Relaxed structures: Sc2TiO5

In Sc2TiO5, every Ti atom was replaced by Si, Zr, Nb or Hf. Each began in the structure of Sc2TiO5, and the atoms and the lattice relaxed within its symmetry.

Sc2TiO5 (Cmc21), relaxed in PBEsol (Quantum ESPRESSO):
{"group": "Cmc2_1", "cell": {"a": 3.833, "b": 10.105, "c": 10.191}, "sites": [["O", "4a", 0, 0.1851, 0.5698], ["O", "4a", 0, 0.1994, 0.9324], ["O", "4a", 0, 0.2716, 0.2419], ["O", "4a", 0, 0.4464, 0.891], ["O", "4a", 0, 0.4625, 0.6193], ["Sc", "4a", 0, 0.3048, 0.7496], ["Sc", "4a", 0, 0.3627, 0.4371], ["Ti", "4a", 0, 0.3668, 0.0589]]}

Sc2HfO5 (Cmc21), held on the lattice of Sc2TiO5, relaxed in PBEsol (Quantum ESPRESSO):
{"group": "Cmc2_1", "cell": {"a": 3.833, "b": 10.105, "c": 10.191}, "sites": [["Hf", "4a", 0, 0.3649, 0.0626], ["O", "4a", 0, 0.1909, 0.5736], ["O", "4a", 0, 0.1992, 0.9302], ["O", "4a", 0, 0.266, 0.2473], ["O", "4a", 0, 0.4499, 0.6163], ["O", "4a", 0, 0.4533, 0.8833], ["Sc", "4a", 0, 0.3092, 0.7519], ["Sc", "4a", 0, 0.361, 0.4348]]}
